Relaxed structures: Sc2InF7

One point defect at a time was put into Sc2InF7: F vacancy (site 1 of 3); F vacancy (site 2 of 3); F interstitial. The perfect cell has 30 atoms. Its lattice was held, and the atoms relaxed.

Sc2InF7 (Cmmm), relaxed in HSE06:
{"group": "Cmmm", "cell": {"a": 6.554, "b": 10.88, "c": 4.072}, "sites": [["F", "2a", 0, 0, 0], ["F", "4j", 0, 0.1959, 0.5], ["F", "8p", 0.1896, 0.3512, 0], ["In", "2c", 0, 0.5, 0.5], ["Sc", "4i", 0, 0.1902, 0]]}

A neutral F vacancy (site 1 of 3) in Sc2InF7 (Cmmm), 30-atom cell, spin-polarized, relaxed in HSE06:
{"group": "C2/m", "cell": {"a": 10.454, "b": 10.88, "c": 7.716, "beta": 96.97}, "sites": [["F", "4h", 0, 0.3053, 0.5], ["F", "4i", 0.1732, 0.5, 0.6636], ["F", "8j", 0.0644, 0.3566, 0.8693], ["F", "8j", 0.0986, 0.1489, 0.7958], ["F", "8j", 0.1685, 0.2001, 0.1647], ["F", "8j", 0.2278, 0.1497, 0.5427], ["In", "2c", 0, 0, 0.5], ["In", "4i", 0.1841, 0.5, 0.1511], ["Sc", "4g", 0, 0.202, 0], ["Sc", "8j", 0.1672, 0.311, 0.6646]]}

A neutral F vacancy (site 1 of 3) in Sc2InF7 (Cmmm), 30-atom cell, spin-polarized, relaxed in PBEsol:
{"group": "C2/m", "cell": {"a": 10.399, "b": 10.717, "c": 7.68, "beta": 97.06}, "sites": [["F", "4h", 0, 0.304, 0.5], ["F", "4i", 0.1758, 0.5, 0.6651], ["F", "8j", 0.0636, 0.3592, 0.8685], ["F", "8j", 0.0969, 0.1468, 0.7954], ["F", "8j", 0.1692, 0.2021, 0.1628], ["F", "8j", 0.2277, 0.1479, 0.5436], ["In", "2c", 0, 0, 0.5], ["In", "4i", 0.1881, 0.5, 0.1462], ["Sc", "4g", 0, 0.2049, 0], ["Sc", "8j", 0.1673, 0.31, 0.6644]]}

A neutral F vacancy (site 1 of 3) in Sc2InF7 (Cmmm), 30-atom cell, spin-polarized, relaxed in r2SCAN:
{"group": "C2/m", "cell": {"a": 10.426, "b": 10.77, "c": 7.694, "beta": 96.93}, "sites": [["F", "4h", 0, 0.3038, 0.5], ["F", "4i", 0.1732, 0.5, 0.6636], ["F", "8j", 0.0654, 0.3585, 0.8707], ["F", "8j", 0.0992, 0.1476, 0.7952], ["F", "8j", 0.1682, 0.2022, 0.1651], ["F", "8j", 0.2268, 0.148, 0.5417], ["In", "2c", 0, 0, 0.5], ["In", "4i", 0.1825, 0.5, 0.1542], ["Sc", "4g", 0, 0.2027, 0], ["Sc", "8j", 0.1672, 0.3101, 0.6649]]}

A neutral F vacancy (site 2 of 3) in Sc2InF7 (Cmmm), 30-atom cell, spin-polarized, relaxed in HSE06:
29
Lattice="-3.2771 -5.4399 -4.0721 -3.2771 5.4399 -4.0721 6.5543 0 -4.0721" pbc="T T T"
In -3.247 0.016 -10.157
F 1.253 -3.771 -8.324
F -2.042 -1.597 -8.233
F -2.045 1.62 -8.181
Sc 3.261 3.359 -8.156
F 1.242 3.811 -8.202
Sc 3.28 -3.365 -8.136
Sc 0 -2.042 -8.144
F 2.042 -1.597 -8.055
F 0 0.011 -8.144
F 2.045 1.62 -8.107
Sc 0 2.071 -8.144
F 3.261 -3.349 -6.11
F 0.006 -2.021 -6.103
In -3.277 -0.377 -6.108
In 3.247 0.016 -6.131
F 0.017 2.091 -6.106
F -3.277 3.23 -6.108
F 3.272 3.419 -6.113
F -1.275 -3.797 -4.303
F -1.256 3.829 -4.214
Sc 0.016 -2.08 -4.06
Sc -0.003 2.075 -4.08
F 2.035 -1.629 -4.015
F 0.014 0.022 -3.993
F -2.021 -1.611 -3.93
F 2.025 1.669 -3.892
F -2.002 1.643 -3.841
F -0.014 0.022 -0.079

A neutral F vacancy (site 2 of 3) in Sc2InF7 (Cmmm), 30-atom cell, spin-polarized, relaxed in PBEsol:
29
Lattice="-3.2631 -5.3584 -4.0483 -3.2631 5.3584 -4.0483 6.5261 0 -4.0483" pbc="T T T"
In -3.189 0.012 -10.1
F 1.246 -3.727 -8.333
F -2.037 -1.554 -8.192
F 1.234 3.772 -8.19
Sc 3.266 -3.306 -8.089
Sc 0 -2.021 -8.097
F 0 0.015 -8.097
F -2.043 1.574 -8.139
F 2.043 1.574 -8.055
Sc 0 2.054 -8.097
Sc 3.249 3.297 -8.11
F 2.037 -1.554 -8.002
F 3.228 -3.283 -6.078
F 0.025 -1.975 -6.067
In -3.263 -0.407 -6.073
In 3.189 0.012 -6.093
F 0.035 2.076 -6.067
F -3.263 3.134 -6.073
F 3.238 3.383 -6.078
F -1.276 -3.746 -4.356
F -1.247 3.787 -4.232
Sc -0.003 2.053 -4.056
Sc 0.014 -2.061 -4.035
F 2.029 -1.586 -3.955
F 0.014 0.021 -3.973
F -2.016 -1.571 -3.865
F 2.017 1.632 -3.812
F -1.987 1.612 -3.741
F -0.014 0.021 -0.075

A neutral F vacancy (site 2 of 3) in Sc2InF7 (Cmmm), 30-atom cell, spin-polarized, relaxed in r2SCAN:
29
Lattice="-3.2669 -5.3852 -4.0625 -3.2669 5.3852 -4.0625 6.5337 0 -4.0625" pbc="T T T"
In -3.178 0.012 -10.123
F 1.247 -3.735 -8.373
F -2.04 -1.559 -8.217
F -2.045 1.583 -8.17
F 1.235 3.783 -8.237
Sc 0 -2.028 -8.125
F 0 0.014 -8.125
F 2.045 1.583 -8.08
Sc 0 2.061 -8.125
Sc 3.25 3.318 -8.14
F 2.04 -1.559 -8.033
F 3.227 -3.306 -6.103
F 0.03 -1.981 -6.086
In -3.267 -0.417 -6.094
In 3.178 0.012 -6.127
F 0.04 2.079 -6.084
F -3.267 3.144 -6.094
F 3.237 3.404 -6.101
F -1.275 -3.762 -4.376
F -1.25 3.804 -4.254
Sc -3.265 -3.323 -4.065
Sc -0.002 2.062 -4.06
Sc 0.017 -2.068 -4.047
F 2.031 -1.602 -3.951
F 0.015 0.02 -3.987
F -2.017 -1.581 -3.871
F 2.02 1.65 -3.814
F -1.992 1.623 -3.749
F -0.015 0.02 -0.075

A neutral F interstitial in Sc2InF7 (Cmmm), 30-atom cell, spin-polarized, relaxed in HSE06:
31
Lattice="-3.2771 -5.4399 -4.0721 -3.2771 5.4399 -4.0721 6.5543 0 -4.0721" pbc="T T T"
In -3.149 -0.067 -9.905
F -0.271 -0.067 -9.34
F 2.057 -1.472 -8.515
F 2.057 1.338 -8.515
Sc 3.266 -3.452 -8.154
Sc -0.024 -1.839 -8.173
Sc -0.024 1.705 -8.173
Sc 3.266 3.318 -8.154
F 1.265 -3.684 -8.084
F 1.265 3.55 -8.084
F -2.056 -1.595 -8.013
F -2.056 1.46 -8.013
F 0.202 -0.067 -7.06
F 3.25 -3.117 -6.167
F 3.25 2.982 -6.167
F -3.279 -3.457 -6.128
F -0.001 -2.411 -6.114
F -0.001 2.277 -6.114
F -3.279 3.323 -6.128
In 3.25 -0.067 -5.584
In -3.196 -0.067 -5.505
F -2.051 -1.583 -4.382
F -2.051 1.448 -4.382
F 2.03 -1.76 -4.181
F 2.03 1.625 -4.181
Sc 0.047 -2.135 -4.107
F 0.032 -0.067 -4.07
Sc 0.047 2.001 -4.107
F -1.274 -3.801 -3.927
F -1.274 3.666 -3.927
F -0.052 -0.067 -0.068

A neutral F interstitial in Sc2InF7 (Cmmm), 30-atom cell, spin-polarized, relaxed in PBEsol:
31
Lattice="-3.2631 -5.3584 -4.0483 -3.2631 5.3584 -4.0483 6.5261 0 -4.0483" pbc="T T T"
In -2.961 -0.066 -9.922
F -0.346 -0.066 -9.283
F 2.042 -1.473 -8.507
F 2.042 1.341 -8.507
Sc 3.25 -3.38 -8.109
Sc -0.024 -1.84 -8.113
Sc -0.024 1.707 -8.113
Sc 3.25 3.247 -8.109
F 3.212 5.292 -8.129
F 1.245 -3.673 -8.024
F 1.245 3.541 -8.024
F -2.056 -1.543 -7.856
F -2.056 1.411 -7.856
F 0.251 -0.066 -7.017
F -3.279 -3.452 -6.09
F 3.211 -3.041 -6.121
F 0.028 -2.422 -6.071
F 0.028 2.29 -6.071
F 3.211 2.909 -6.121
F -3.279 3.32 -6.09
In -3.19 -0.066 -5.631
In 3.198 -0.066 -5.603
F -2.042 -1.568 -4.414
F -2.042 1.436 -4.414
F 2.026 -1.743 -4.153
F 2.026 1.611 -4.153
Sc 0.034 -2.117 -4.073
F 0.033 -0.066 -4.071
Sc 0.034 1.985 -4.073
F -1.271 -3.764 -3.839
F -1.271 3.631 -3.839

A neutral F interstitial in Sc2InF7 (Cmmm), 30-atom cell, spin-polarized, relaxed in r2SCAN:
31
Lattice="-3.2669 -5.3852 -4.0625 -3.2669 5.3852 -4.0625 6.5337 0 -4.0625" pbc="T T T"
In -3.121 -0.066 -9.857
F -0.249 -0.066 -9.332
F 2.055 -1.465 -8.486
F 2.055 1.332 -8.486
Sc -0.024 -1.837 -8.154
Sc -0.024 1.704 -8.154
F 1.249 -3.676 -8.067
Sc 3.253 -3.402 -8.133
Sc 3.253 3.269 -8.133
F 1.249 3.543 -8.067
F -2.06 -1.55 -8.003
F -2.06 1.417 -8.003
F 0.183 -0.066 -7.03
F -3.265 -3.405 -6.116
F 3.235 -3.061 -6.147
F -0.001 -2.417 -6.103
F -0.001 2.284 -6.103
F 3.235 2.928 -6.147
F -3.265 3.272 -6.116
In -3.193 -0.066 -5.531
In 3.252 -0.066 -5.549
F -2.039 -1.567 -4.39
F -2.039 1.434 -4.39
F 2.032 -1.748 -4.171
F 2.032 1.615 -4.171
Sc 0.041 -2.126 -4.099
F 0.04 -0.066 -4.066
Sc 0.041 1.993 -4.099
F -1.271 -3.788 -3.893
F -1.271 3.655 -3.893
F -0.057 -0.066 -0.077
